Relaxed structures: Ge5Si3

In Ge5Si3, every Si atom was replaced by C or Sn. Each began in the structure of Ge5Si3, and the atoms and the lattice relaxed within its symmetry.

Ge5Sn3 (P3m1), relaxed in PBE (GPAW):
{"group": "P3m1", "cell": {"a": 4.303, "c": 14.15}, "sites": [["Ge", "1a", 0, 0, 0.0955], ["Ge", "1a", 0, 0, 0.9195], ["Ge", "1b", "1/3", "2/3", 0.1496], ["Ge", "1b", "1/3", "2/3", 0.328], ["Ge", "1c", "2/3", "1/3", 0.663], ["Sn", "1a", 0, 0, 0.3945], ["Sn", "1a", 0, 0, 0.5966], ["Sn", "1c", "2/3", "1/3", 0.8534]]}
